MgZnSc4O8 (R3m)

This crystal was modelled from MgZnGa4O8 (R3m; itself made from MgGa2O4 by substitution) by replacing Ga by Sc.

How was it computed?
Our DFT code relaxed the cell in r2SCAN, with our DFT code's soft PAW datasets, plane waves to 500 eV, Gaussian smearing of 0.02 eV. That geometry also served for the hybrid HSE06 (our DFT code).

Computing times, on virtual CPUs of a shared AMD EPYC server
Method | k-points | One run
r2SCAN (our DFT code) | 5×5×5 | 53 s on 1 CPU
SCAN+rVV10 (VASP) | 5×5×5 | not given
r2SCAN+D3(BJ)-ATM (our DFT code) | 5×5×5 | 33 s on 1 CPU
DD-r2SCANH (VASP) | 3×3×3 | not given
HSE06 (our DFT code) | 3×3×3 | 56 s on 1 CPU
HSE06+BSE (VASP) | 5×5×5 | not given
One run is the wall time to compute the 14-atom cell from scratch, at fixed geometry with those k-points, plus any analysis of its bands, orbitals and charges, which differs between methods. One run of DD-r2SCANH (VASP) leaves out the run for its permittivity. The time of a method with +BSE in its name includes its semilocal bands and screening, but not the run whose gap it borrows.

For the thermal conductivity, force constants were fitted to randomly displaced supercells, with k-meshes of their own, for the phonons' Boltzmann equation with three-phonon, four-phonon and isotope scattering. The crystal is perfect, ordered and at its 0 K volume, and conduction and scattering by electrons are left out. With r2SCAN or PBEsol, half of about 90 measured crystals came within a fifth and nine in ten within a factor of 2, not counting the softest and most anharmonic, for which no value is given. Heat that tunnels between modes is added, by Wigner's formula. A random alloy can conduct several times less than an ordered one, and tens of times less if its masses differ widely. A learned potential lacks long-range dipole forces, and is typically 10 to 25% from DFT.

Where are the atoms?
data_MgZnSc4O8
_symmetry_space_group_name_H-M 'R3m'
_symmetry_Int_Tables_number 160
_cell_length_a 6.203
_cell_length_b 6.203
_cell_length_c 14.879
_cell_angle_alpha 90
_cell_angle_beta 90
_cell_angle_gamma 120
loop_
_atom_site_label
_atom_site_fract_x
_atom_site_fract_y
_atom_site_fract_z
O1 0.1776 0.3551 0.0794
O2 0 0 0.258
O3 0 0 0.7428
O4 0.0226 0.5113 0.2528
Mg1 0 0 0.4996
Zn1 0 0 0.1221
Sc1 0.0037 0.5019 0.0009
Sc2 0 0 0.8783

What does the calculation predict?
Method | Band gap (eV) | Formation energy (eV/atom) | Volume per atom (Å³) | Mean lattice thermal conductivity at 300 K (W/(m K))
r2SCAN | 4.43 | −3.369 | 11.80 | 14.2
HSE06 | 5.74 | n/a | n/a | n/a

In r2SCAN the gap is nearly direct; the valence edge is mainly O p; the conduction edge is mainly Sc d. Excitons were added by the Bethe-Salpeter equation (HSE06+BSE, in VASP), on r2SCAN bands moved rigidly to the gap of HSE06. In tests, such excitons' binding energies lay 10 to 90% above those of published calculations. The ions are held still. In a polar crystal their screening weakens the real binding, at times severalfold if it is well under 1 eV. The equation's k-mesh and limited bands can put its refractive index 5% off, or 10% near the absorption edge. HSE06's gap is often 1 to 3 eV too narrow in a wide-gap crystal, and about 1 eV in a thin film, which puts the excitons too low by as much, and an index up to 15% too high. In HSE06+BSE, the lowest direct exciton's binding energy is 0.66 eV, the lowest bright exciton's energy is 5.10 eV and the mean refractive index at 589 nm is 1.99. The binding energy counts from the smallest direct gap, and that exciton is dark or weak.

What is known of its stability?
At 0 K, r2SCAN finds no imaginary vibration at the zone centre.